Relaxed structures: CdSnPSb

In CdSnPSb, every Sb atom was replaced by As or Bi. Each began in the structure of CdSnPSb, and the atoms and the lattice relaxed within its symmetry.

CdSnPAs (R3m), relaxed in PBEsol (VASP):
{"group": "R3m", "cell": {"a": 4.238, "c": 20.586}, "sites": [["As", "3a", 0, 0, 0.8782], ["Cd", "3a", 0, 0, 0.0117], ["P", "3a", 0, 0, 0.3703], ["Sn", "3a", 0, 0, 0.4899]]}

CdSnPBi (R3m), relaxed in PBEsol (VASP):
{"group": "R3m", "cell": {"a": 4.407, "c": 21.875}, "sites": [["Bi", "3a", 0, 0, 0.8792], ["Cd", "3a", 0, 0, 0.0206], ["P", "3a", 0, 0, 0.368], ["Sn", "3a", 0, 0, 0.4822]]}

CdSnPBi (R3m), held on the lattice of CdSnPSb, relaxed in PBEsol (VASP):
{"group": "R3m", "cell": {"a": 4.36, "c": 21.46}, "sites": [["Bi", "3a", 0, 0, 0.1197], ["Cd", "3a", 0, 0, 0.9792], ["P", "3a", 0, 0, 0.6334], ["Sn", "3a", 0, 0, 0.5177]]}
